Relaxed structures: InBi

In InBi, every Bi atom was replaced by P, As or Sb. Each began in the structure of InBi, and the atoms and the lattice relaxed within its symmetry.

InBi (P-6m2), relaxed in r2SCAN (our DFT code) (doubtful: the k-mesh, or the interpolation on it, may be too coarse):
{"group": "P-6m2", "cell": {"a": 3.401, "c": 5.943}, "sites": [["Bi", "1d", "1/3", "2/3", 0.5], ["In", "1a", 0, 0, 0]]}

InBi (P-6m2), relaxed in AM05 (VASP) (doubtful: the k-mesh, or the interpolation on it, may be too coarse):
{"group": "P-6m2", "cell": {"a": 3.37, "c": 5.819}, "sites": [["Bi", "1d", "1/3", "2/3", 0.5], ["In", "1a", 0, 0, 0]]}

InBi (P-6m2), relaxed in TPSS (VASP) (doubtful: the k-mesh, or the interpolation on it, may be too coarse):
{"group": "P-6m2", "cell": {"a": 3.404, "c": 5.861}, "sites": [["Bi", "1d", "1/3", "2/3", 0.5], ["In", "1a", 0, 0, 0]]}

InBi (P-6m2), relaxed in HSE06 (our DFT code) (doubtful: it relaxed to a cell whose proportions differ from the given one's by over 8%):
{"group": "P-6m2", "cell": {"a": 3.47, "c": 5.608}, "sites": [["Bi", "1d", "1/3", "2/3", 0.5], ["In", "1a", 0, 0, 0]]}

InBi (P-6m2), relaxed in HISS+SOC (our DFT code) (doubtful: the k-mesh, or the interpolation on it, may be too coarse):
{"group": "P-6m2", "cell": {"a": 3.486, "c": 5.668}, "sites": [["Bi", "1d", "1/3", "2/3", 0.5], ["In", "1a", 0, 0, 0]]}

InBi (P-6m2), relaxed in rev-vdW-DF2 (CP2K) (doubtful: the k-mesh, or the interpolation on it, may be too coarse):
{"group": "P-6m2", "cell": {"a": 3.461, "c": 5.941}, "sites": [["Bi", "1d", "1/3", "2/3", 0.5], ["In", "1a", 0, 0, 0]]}

InAs (P-6m2), unstable to distortion according to a learned potential, relaxed in r2SCAN (our DFT code) (doubtful: the k-mesh, or the interpolation on it, may be too coarse):
{"group": "P-6m2", "cell": {"a": 3.09, "c": 5.457}, "sites": [["As", "1d", "1/3", "2/3", 0.5], ["In", "1a", 0, 0, 0]]}

InAs (P-6m2), unstable to distortion according to a learned potential, relaxed in PBEsol (our DFT code) (doubtful: the k-mesh, or the interpolation on it, may be too coarse):
{"group": "P-6m2", "cell": {"a": 3.07, "c": 5.344}, "sites": [["As", "1d", "1/3", "2/3", 0.5], ["In", "1a", 0, 0, 0]]}

InAs (P-6m2), unstable to distortion according to a learned potential, relaxed in AM05 (VASP) (doubtful: the k-mesh, or the interpolation on it, may be too coarse):
{"group": "P-6m2", "cell": {"a": 3.072, "c": 5.314}, "sites": [["As", "1d", "1/3", "2/3", 0.5], ["In", "1a", 0, 0, 0]]}

InAs (P-6m2), unstable to distortion according to a learned potential, relaxed in TPSS (VASP) (doubtful: the k-mesh, or the interpolation on it, may be too coarse):
{"group": "P-6m2", "cell": {"a": 3.109, "c": 5.392}, "sites": [["As", "1d", "1/3", "2/3", 0.5], ["In", "1a", 0, 0, 0]]}

InAs (P-6m2), unstable to distortion according to a learned potential, relaxed in mBEEF (VASP) (doubtful: the k-mesh, or the interpolation on it, may be too coarse):
{"group": "P-6m2", "cell": {"a": 3.044, "c": 5.423}, "sites": [["As", "1d", "1/3", "2/3", 0.5], ["In", "1a", 0, 0, 0]]}

InAs (P-6m2), unstable to distortion according to a learned potential, relaxed in HSE06 (our DFT code) (doubtful: the k-mesh, or the interpolation on it, may be too coarse):
{"group": "P-6m2", "cell": {"a": 3.121, "c": 5.273}, "sites": [["As", "1d", "1/3", "2/3", 0.5], ["In", "1a", 0, 0, 0]]}

InAs (P-6m2), unstable to distortion according to a learned potential, relaxed in HISS+SOC (our DFT code) (doubtful: the k-mesh, or the interpolation on it, may be too coarse):
{"group": "P-6m2", "cell": {"a": 3.106, "c": 5.257}, "sites": [["As", "1d", "1/3", "2/3", 0.5], ["In", "1a", 0, 0, 0]]}

InAs (P-6m2), unstable to distortion according to a learned potential, relaxed in rev-vdW-DF2 (CP2K) (doubtful: the k-mesh, or the interpolation on it, may be too coarse):
{"group": "P-6m2", "cell": {"a": 3.136, "c": 5.471}, "sites": [["As", "1d", "1/3", "2/3", 0.5], ["In", "1a", 0, 0, 0]]}

InSb (P-6m2), unstable to distortion according to a learned potential, relaxed in r2SCAN (our DFT code) (doubtful: the k-mesh, or the interpolation on it, may be too coarse):
{"group": "P-6m2", "cell": {"a": 3.372, "c": 5.489}, "sites": [["In", "1a", 0, 0, 0], ["Sb", "1d", "1/3", "2/3", 0.5]]}

InSb (P-6m2), unstable to distortion according to a learned potential, relaxed in PBEsol (our DFT code) (doubtful: the k-mesh, or the interpolation on it, may be too coarse):
{"group": "P-6m2", "cell": {"a": 3.335, "c": 5.405}, "sites": [["In", "1a", 0, 0, 0], ["Sb", "1d", "1/3", "2/3", 0.5]]}

InSb (P-6m2), unstable to distortion according to a learned potential, relaxed in AM05 (VASP) (doubtful: the k-mesh, or the interpolation on it, may be too coarse):
{"group": "P-6m2", "cell": {"a": 3.332, "c": 5.398}, "sites": [["In", "1a", 0, 0, 0], ["Sb", "1d", "1/3", "2/3", 0.5]]}

InSb (P-6m2), unstable to distortion according to a learned potential, relaxed in TPSS (VASP) (doubtful: the k-mesh, or the interpolation on it, may be too coarse):
{"group": "P-6m2", "cell": {"a": 3.367, "c": 5.463}, "sites": [["In", "1a", 0, 0, 0], ["Sb", "1d", "1/3", "2/3", 0.5]]}

InSb (P-6m2), unstable to distortion according to a learned potential, relaxed in mBEEF (VASP) (doubtful: the k-mesh, or the interpolation on it, may be too coarse):
{"group": "P-6m2", "cell": {"a": 3.332, "c": 5.411}, "sites": [["In", "1a", 0, 0, 0], ["Sb", "1d", "1/3", "2/3", 0.5]]}

InSb (P-6m2), unstable to distortion according to a learned potential, relaxed in HSE06 (our DFT code) (doubtful: the k-mesh, or the interpolation on it, may be too coarse):
{"group": "P-6m2", "cell": {"a": 3.354, "c": 5.54}, "sites": [["In", "1a", 0, 0, 0], ["Sb", "1d", "1/3", "2/3", 0.5]]}

InSb (P-6m2), unstable to distortion according to a learned potential, relaxed in HISS+SOC (our DFT code) (doubtful: the k-mesh, or the interpolation on it, may be too coarse):
{"group": "P-6m2", "cell": {"a": 3.344, "c": 5.531}, "sites": [["In", "1a", 0, 0, 0], ["Sb", "1d", "1/3", "2/3", 0.5]]}

InSb (P-6m2), unstable to distortion according to a learned potential, relaxed in rev-vdW-DF2 (CP2K) (doubtful: the k-mesh, or the interpolation on it, may be too coarse):
{"group": "P-6m2", "cell": {"a": 3.418, "c": 5.566}, "sites": [["In", "1a", 0, 0, 0], ["Sb", "1d", "1/3", "2/3", 0.5]]}

InSb (P-6m2), held on the lattice of InBi, relaxed in r2SCAN (our DFT code) (doubtful: the k-mesh, or the interpolation on it, may be too coarse):
{"group": "P-6m2", "cell": {"a": 3.401, "c": 5.942}, "sites": [["In", "1a", 0, 0, 0], ["Sb", "1d", "1/3", "2/3", 0.5]]}

InSb (P-6m2), held on the lattice of InBi, relaxed in PBEsol (our DFT code) (doubtful: the k-mesh, or the interpolation on it, may be too coarse):
{"group": "P-6m2", "cell": {"a": 3.37, "c": 5.813}, "sites": [["In", "1a", 0, 0, 0], ["Sb", "1d", "1/3", "2/3", 0.5]]}

InSb (P-6m2), held on the lattice of InBi, relaxed in AM05 (VASP) (doubtful: the k-mesh, or the interpolation on it, may be too coarse):
{"group": "P-6m2", "cell": {"a": 3.37, "c": 5.818}, "sites": [["In", "1a", 0, 0, 0], ["Sb", "1d", "1/3", "2/3", 0.5]]}

InSb (P-6m2), held on the lattice of InBi, relaxed in TPSS (VASP) (doubtful: the k-mesh, or the interpolation on it, may be too coarse):
{"group": "P-6m2", "cell": {"a": 3.405, "c": 5.862}, "sites": [["In", "1a", 0, 0, 0], ["Sb", "1d", "1/3", "2/3", 0.5]]}

InSb (P-6m2), held on the lattice of InBi, relaxed in mBEEF (VASP) (doubtful: the k-mesh, or the interpolation on it, may be too coarse):
{"group": "P-6m2", "cell": {"a": 3.371, "c": 5.881}, "sites": [["In", "1a", 0, 0, 0], ["Sb", "1d", "1/3", "2/3", 0.5]]}

InSb (P-6m2), held on the lattice of InBi, relaxed in HSE06 (our DFT code) (doubtful: it relaxed to a cell whose proportions differ from the given one's by over 8%):
{"group": "P-6m2", "cell": {"a": 3.469, "c": 5.61}, "sites": [["In", "1a", 0, 0, 0], ["Sb", "1d", "1/3", "2/3", 0.5]]}

InSb (P-6m2), held on the lattice of InBi, relaxed in HISS+SOC (our DFT code) (doubtful: the k-mesh, or the interpolation on it, may be too coarse):
{"group": "P-6m2", "cell": {"a": 3.486, "c": 5.672}, "sites": [["In", "1a", 0, 0, 0], ["Sb", "1d", "1/3", "2/3", 0.5]]}

InSb (P-6m2), held on the lattice of InBi, relaxed in rev-vdW-DF2 (CP2K) (doubtful: the k-mesh, or the interpolation on it, may be too coarse):
{"group": "P-6m2", "cell": {"a": 3.461, "c": 5.941}, "sites": [["In", "1a", 0, 0, 0], ["Sb", "1d", "1/3", "2/3", 0.5]]}
